Relaxed structures: Ge3N4

In Ge3N4, a fraction x of the Ge atoms was replaced by Hf. Every composition used one cell of 14 atoms with 6 of these sites, and the atoms and the lattice relaxed.

Ge3N4 (Fd-3m), relaxed in mBEEF (VASP):
{"group": "Fd-3m", "origin": 2, "cell": {"a": 8.196}, "sites": [["Ge", "8a", 0.125, 0.125, 0.125], ["Ge", "16d", 0, 0, 0.5], ["N", "32e", 0.008, 0.008, 0.742]]}

HfGe5N8 (F-43m), relaxed in r2SCAN (our DFT code):
{"group": "F-43m", "cell": {"a": 8.388}, "sites": [["Ge", "4b", 0, 0, 0.5], ["Ge", "16e", 0.1235, 0.1235, 0.8765], ["Hf", "4c", 0.25, 0.25, 0.25], ["N", "16e", 0.1117, 0.1117, 0.1117], ["N", "16e", 0.1333, 0.1333, 0.6333]]}

HfGe5N8 (F-43m), relaxed in PBEsol (our DFT code):
{"group": "F-43m", "cell": {"a": 8.396}, "sites": [["Ge", "4b", 0, 0, 0.5], ["Ge", "16e", 0.1236, 0.1236, 0.8764], ["Hf", "4c", 0.25, 0.25, 0.25], ["N", "16e", 0.1119, 0.1119, 0.1119], ["N", "16e", 0.1334, 0.1334, 0.6334]]}

HfGe5N8 (F-43m), relaxed in mBEEF (VASP):
{"group": "F-43m", "cell": {"a": 8.365}, "sites": [["Ge", "4b", 0, 0, 0.5], ["Ge", "16e", 0.1234, 0.1234, 0.8766], ["Hf", "4c", 0.25, 0.25, 0.25], ["N", "16e", 0.1119, 0.1119, 0.1119], ["N", "16e", 0.133, 0.133, 0.633]]}

Hf3Ge3N8 (R-3m), relaxed in r2SCAN (our DFT code):
{"group": "R-3m", "cell": {"a": 6.073, "c": 15.338}, "sites": [["Ge", "9e", 0, 0.5, 0], ["Hf", "3b", 0, 0, 0.5], ["Hf", "6c", 0, 0, 0.1248], ["N", "6c", 0, 0, 0.2655], ["N", "18h", 0.0218, 0.5109, 0.2584]]}

Hf3Ge3N8 (R-3m), relaxed in PBEsol (our DFT code):
{"group": "R-3m", "cell": {"a": 6.06, "c": 15.354}, "sites": [["Ge", "9e", 0, 0.5, 0], ["Hf", "3b", 0, 0, 0.5], ["Hf", "6c", 0, 0, 0.1256], ["N", "6c", 0, 0, 0.2658], ["N", "18h", 0.0211, 0.5105, 0.258]]}

Hf3Ge3N8 (R-3m), relaxed in r2SCAN+D3(BJ) (our DFT code):
{"group": "R-3m", "cell": {"a": 6.055, "c": 15.3}, "sites": [["Ge", "9e", 0, 0.5, 0], ["Hf", "3b", 0, 0, 0.5], ["Hf", "6c", 0, 0, 0.125], ["N", "6c", 0, 0, 0.2655], ["N", "18h", 0.0217, 0.5109, 0.2584]]}

Hf3Ge3N8 (R-3m), relaxed in mBEEF (VASP):
{"group": "R-3m", "cell": {"a": 6.056, "c": 15.223}, "sites": [["Ge", "9e", 0, 0.5, 0], ["Hf", "3b", 0, 0, 0.5], ["Hf", "6c", 0, 0, 0.1246], ["N", "6c", 0, 0, 0.2651], ["N", "18h", 0.0213, 0.5106, 0.2576]]}

Hf5GeN8 (R-3m), relaxed in r2SCAN (our DFT code):
{"group": "R-3m", "cell": {"a": 6.385, "c": 15.159}, "sites": [["Ge", "3b", 0, 0, 0.5], ["Hf", "6c", 0, 0, 0.1252], ["Hf", "9e", 0, 0.5, 0], ["N", "6c", 0, 0, 0.2576], ["N", "18h", 0.0281, 0.514, 0.249]]}

Hf5GeN8 (R-3m), relaxed in PBEsol (our DFT code):
{"group": "R-3m", "cell": {"a": 6.368, "c": 15.094}, "sites": [["Ge", "3b", 0, 0, 0.5], ["Hf", "6c", 0, 0, 0.1247], ["Hf", "9e", 0, 0.5, 0], ["N", "6c", 0, 0, 0.2573], ["N", "18h", 0.0279, 0.514, 0.2491]]}

Hf5GeN8 (R-3m), relaxed in mBEEF (VASP):
{"group": "R-3m", "cell": {"a": 6.347, "c": 15.082}, "sites": [["Ge", "3a", 0, 0, 0], ["Hf", "6c", 0, 0, 0.3746], ["Hf", "9d", 0, 0.5, 0.5], ["N", "6c", 0, 0, 0.2424], ["N", "18h", 0.0266, 0.5133, 0.7495]]}

Hf3N4 (Fd-3m), relaxed in r2SCAN+D3(BJ) (our DFT code):
{"group": "Fd-3m", "origin": 2, "cell": {"a": 9.02}, "sites": [["Hf", "8a", 0.125, 0.125, 0.125], ["Hf", "16d", 0, 0, 0.5], ["N", "32e", 0.0077, 0.0077, 0.7423]]}
